Relaxed structures: Zr2Ru3NiSi3

In Zr2Ru3NiSi3, a fraction x of the Si atoms was replaced by Ge. Every composition used one cell of 9 atoms with 3 of these sites, and the atoms and the lattice relaxed.

Zr2Ru3NiSi3 (Amm2), relaxed in PBEsol (our DFT code):
{"group": "Amm2", "cell": {"a": 3.631, "b": 10.866, "c": 6.652}, "sites": [["Ni", "2b", 0.5, 0, 0.589], ["Ru", "2a", 0, 0, 0.2402], ["Ru", "4d", 0, 0.1294, 0.8745], ["Si", "2b", 0.5, 0, 0.9757], ["Si", "4d", 0, 0.1446, 0.5117], ["Zr", "4e", 0.5, 0.207, 0.2113]]}

Zr2Ru3NiSi3 (Amm2), relaxed in MS1 (VASP):
{"group": "Amm2", "cell": {"a": 3.639, "b": 10.934, "c": 6.677}, "sites": [["Ni", "2b", 0.5, 0, 0.5909], ["Ru", "2a", 0, 0, 0.24], ["Ru", "4d", 0, 0.1286, 0.8737], ["Si", "2b", 0.5, 0, 0.9768], ["Si", "4d", 0, 0.1438, 0.5114], ["Zr", "4e", 0.5, 0.2076, 0.2111]]}

Zr2Ru3NiSi3 (Amm2), relaxed in HSE06 (our DFT code):
{"group": "Amm2", "cell": {"a": 3.576, "b": 11.0, "c": 6.697}, "sites": [["Ni", "2b", 0.5, 0, 0.5941], ["Ru", "2a", 0, 0, 0.2405], ["Ru", "4d", 0, 0.129, 0.873], ["Si", "2b", 0.5, 0, 0.9821], ["Si", "4d", 0, 0.142, 0.5103], ["Zr", "4e", 0.5, 0.2085, 0.2083]]}

Zr2Ru3NiSi2Ge (Amm2), relaxed in PBEsol (our DFT code):
{"group": "Amm2", "cell": {"a": 3.797, "b": 10.674, "c": 6.599}, "sites": [["Ge", "2b", 0.5, 0, 0.9625], ["Ni", "2b", 0.5, 0, 0.564], ["Ru", "2a", 0, 0, 0.2433], ["Ru", "4d", 0, 0.1347, 0.8775], ["Si", "4d", 0, 0.1465, 0.5166], ["Zr", "4e", 0.5, 0.2052, 0.221]]}

Zr2Ru3NiSi2Ge (Amm2), relaxed in MS1 (VASP):
{"group": "Amm2", "cell": {"a": 3.805, "b": 10.728, "c": 6.621}, "sites": [["Ge", "2b", 0.5, 0, 0.9594], ["Ni", "2b", 0.5, 0, 0.5628], ["Ru", "2a", 0, 0, 0.2441], ["Ru", "4d", 0, 0.1339, 0.8783], ["Si", "4d", 0, 0.1467, 0.5174], ["Zr", "4e", 0.5, 0.2045, 0.2212]]}

Zr2Ru3NiSi2Ge (Amm2), relaxed in HSE06 (our DFT code):
{"group": "Amm2", "cell": {"a": 3.772, "b": 10.762, "c": 6.622}, "sites": [["Ge", "2b", 0.5, 0, 0.9695], ["Ni", "2b", 0.5, 0, 0.5715], ["Ru", "2a", 0, 0, 0.2456], ["Ru", "4d", 0, 0.1338, 0.8736], ["Si", "4d", 0, 0.1462, 0.5141], ["Zr", "4e", 0.5, 0.2068, 0.219]]}

Zr2Ru3NiSiGe2 (Pm), unstable to distortion according to a learned potential, relaxed in PBEsol (our DFT code):
{"group": "Pm", "cell": {"a": 6.365, "b": 3.731, "c": 6.445, "beta": 117.28}, "sites": [["Ge", "1a", 0.371, 0, 0.6668], ["Ge", "1b", 0.9633, 0.5, 0.967], ["Ni", "1b", 0.5833, 0.5, 0.5462], ["Ru", "1a", 0.242, 0, 0.2411], ["Ru", "1a", 0.7507, 0, 0.0295], ["Ru", "1a", 0.9992, 0, 0.7442], ["Si", "1a", 0.6615, 0, 0.3669], ["Zr", "1b", 0.0101, 0.5, 0.4218], ["Zr", "1b", 0.4189, 0.5, 0.0165]]}

Zr2Ru3NiGe3 (Amm2), relaxed in PBEsol (our DFT code):
{"group": "Amm2", "cell": {"a": 3.658, "b": 11.137, "c": 6.763}, "sites": [["Ge", "2b", 0.5, 0, 0.9721], ["Ge", "4d", 0, 0.1468, 0.514], ["Ni", "2b", 0.5, 0, 0.5798], ["Ru", "2a", 0, 0, 0.2379], ["Ru", "4d", 0, 0.1328, 0.88], ["Zr", "4e", 0.5, 0.2032, 0.2112]]}

Zr2Ru3NiGe3 (Amm2), relaxed in MS1 (VASP):
{"group": "Amm2", "cell": {"a": 3.691, "b": 11.13, "c": 6.764}, "sites": [["Ge", "2b", 0.5, 0, 0.9732], ["Ge", "4d", 0, 0.1462, 0.5143], ["Ni", "2b", 0.5, 0, 0.577], ["Ru", "2a", 0, 0, 0.2384], ["Ru", "4d", 0, 0.1317, 0.8795], ["Zr", "4e", 0.5, 0.2039, 0.212]]}

Zr2Ru3NiGe3 (Amm2), relaxed in HSE06 (our DFT code):
{"group": "Amm2", "cell": {"a": 3.554, "b": 11.437, "c": 6.819}, "sites": [["Ge", "2b", 0.5, 0, 0.971], ["Ge", "4d", 0, 0.1448, 0.5156], ["Ni", "2b", 0.5, 0, 0.5783], ["Ru", "2a", 0, 0, 0.2399], ["Ru", "4d", 0, 0.1357, 0.884], ["Zr", "4e", 0.5, 0.2001, 0.2058]]}
